Relaxed structures: NbCoAl

Films of NbCoAl were cut with (001), (010) or (100) faces. Each has the bulk's composition, and bare surfaces. Indices refer to the conventional cell of the ordered crystal (Pnma). The in-plane lattice was held at the bulk's, and all atoms relaxed.

The (001) surface of NbCoAl (Pnma), 10.9 Å film, relaxed in r2SCAN:
18
Lattice="6.1259 0 0 0 3.8731 0 0 0 22.7965" pbc="T T F"
Nb 2.572 2.905 6.716
Co 4.115 0.968 7.068
Al 0.557 0.968 7.196
Al 5.086 2.905 8.179
Co 1.381 2.905 8.623
Nb 3.057 0.968 9.071
Nb 0.059 0.968 10.124
Co 4.682 2.905 10.616
Al 2.198 2.905 10.947
Al 3.928 0.968 11.849
Co 1.444 0.968 12.18
Nb 6.067 2.905 12.672
Nb 3.069 2.905 13.726
Co 4.745 0.968 14.174
Al 1.04 0.968 14.618
Al 5.569 2.905 15.6
Co 2.011 2.905 15.728
Nb 3.554 0.968 16.08

The (001) surface of NbCoAl (Pnma), 10.9 Å film, relaxed in PBEsol:
18
Lattice="6.0296 0 0 0 3.8697 0 0 0 22.7965" pbc="T T F"
Nb 2.896 2.902 6.653
Co 4.337 0.967 7.04
Al 0.834 0.967 7.193
Al 5.254 2.902 8.211
Co 1.652 2.902 8.569
Nb 3.167 0.967 9.03
Nb 0.145 0.967 10.126
Co 4.646 2.902 10.608
Al 2.164 2.902 10.933
Al 3.866 0.967 11.863
Co 1.384 0.967 12.188
Nb 5.885 2.902 12.671
Nb 2.863 2.902 13.767
Co 4.377 0.967 14.228
Al 0.775 0.967 14.586
Al 5.196 2.902 15.603
Co 1.693 2.902 15.757
Nb 3.134 0.967 16.144

The (010) surface of NbCoAl (Pnma), 7.7 Å film, relaxed in r2SCAN:
24
Lattice="7.2476 0 0 0 6.1259 0 0 0 18.8045" pbc="T T F"
Al 3.205 0.792 6.395
Al 0.418 3.855 6.395
Co 0.829 1.425 6.604
Co 2.795 4.488 6.604
Nb 5.981 0.179 6.741
Nb 4.891 3.242 6.741
Co 4.429 1.608 8.392
Nb 2.349 2.918 8.424
Co 6.442 4.671 8.392
Nb 1.275 5.981 8.424
Al 6.809 2.204 8.472
Al 4.062 5.267 8.472
Al 3.185 0.859 10.332
Al 0.439 3.922 10.332
Nb 5.973 0.145 10.381
Co 0.805 1.455 10.413
Nb 4.898 3.208 10.381
Co 2.818 4.518 10.413
Nb 2.357 2.884 12.063
Nb 1.267 5.947 12.063
Co 4.453 1.638 12.2
Co 6.419 4.701 12.2
Al 6.829 2.271 12.409
Al 4.042 5.334 12.409

The (010) surface of NbCoAl (Pnma), 7.7 Å film, relaxed in PBEsol:
24
Lattice="7.2761 0 0 0 6.0296 0 0 0 18.8045" pbc="T T F"
Al 3.212 0.81 6.388
Al 0.426 3.825 6.388
Co 0.827 1.391 6.607
Co 2.811 4.406 6.607
Nb 5.987 0.187 6.745
Nb 4.927 3.202 6.745
Co 4.455 1.594 8.402
Nb 2.362 2.867 8.417
Co 6.46 4.608 8.402
Nb 1.276 5.882 8.417
Al 6.836 2.166 8.476
Al 4.079 5.181 8.476
Al 3.198 0.849 10.329
Al 0.44 3.864 10.329
Nb 6 0.148 10.388
Co 0.817 1.421 10.403
Nb 4.914 3.163 10.388
Co 2.821 4.436 10.403
Nb 2.349 2.827 12.059
Nb 1.289 5.842 12.059
Co 4.465 1.623 12.197
Co 6.449 4.638 12.197
Al 6.85 2.205 12.416
Al 4.064 5.22 12.416
